Computed properties of Hf7ZrFe2Ni2As4 (Cm)

This crystal was derived from Zr4FeNiAs2 (Pm) by replacing 87.5% of the Zr by Hf in an ordered pattern.

r2SCAN: meta-GGA DFT (our DFT code), gave the structure
HSE06: hybrid DFT (our DFT code), at the r2SCAN geometry
PBEsol: plane-wave DFT (our DFT code), relaxed for itself

Computing times, on virtual CPUs of a shared AMD EPYC server
Method | k-points | One run
r2SCAN (our DFT code) | 5×5×4 | 2.8 min on 2 CPUs
r2SCAN (VASP) | 5×5×4 | not given
PBEsol (our DFT code) | 5×5×4 | 3.5 min on 1 CPU
r2SCAN+rVV10 (our DFT code) | 5×5×4 | 1.8 min on 2 CPUs
HSE06 (our DFT code) | 5×5×4 | 3.8 min on 12 CPUs
One run is the wall time to compute the 16-atom cell from scratch, at fixed geometry with those k-points, plus any analysis of its bands, orbitals and charges, which differs between methods.

The properties listed below are for a state with no moment on Fe or Ni. HSE06 tends to make a metal's bands too wide and its moments too large, so a GGA is often nearer to measurement. The density of states is a broadened average over interpolated bands, and can be 20% or more from the value at the Fermi level itself.

The crystal is monoclinic (Cm). Its primitive cell in POSCAR format:
Hf7ZrFe2Ni2As4
1.0
-5.2861 3.6684 -0.063
-5.2861 -3.6684 -0.063
2.7917 0 7.1382
Fe Ni As Hf Zr
2 2 4 7 1
Direct
0.7646 0.7646 0.1375
0.2644 0.2644 0.1373
0.1756 0.6767 0.7163
0.6767 0.1756 0.7163
0.2682 0.2682 0.6393
0.7678 0.7678 0.6395
0.1817 0.6836 0.2233
0.6836 0.1817 0.2233
0.0008 0.0008 0.9957
0.988 0.988 0.5142
0.488 0.488 0.513
0.9615 0.4598 0.3388
0.4598 0.9615 0.3388
0.4557 0.9555 0.8787
0.9555 0.4557 0.8787
0.5001 0.5001 0.9969

At 0 K, the machine-learned potential PET-OMat-S finds no imaginary vibration in a supercell of 64 atoms. Its r2SCAN energy of mixing from Zr4FeNiAs2 and Hf4FeNiAs2 in the Pm structure is +4 meV/atom.

Formation energy (eV/atom): r2SCAN gives −0.725, PBEsol gives −0.770
Volume per atom (Å³): r2SCAN gives 17.22, PBEsol gives 16.82
Density of states within 0.4 eV of E_F (states/eV per atom): r2SCAN gives 0.63, HSE06 gives 0.48, PBEsol gives 0.72

It has no band gap in r2SCAN, and the states at the Fermi level are mainly Hf d and Fe d. It has none in HSE06 either.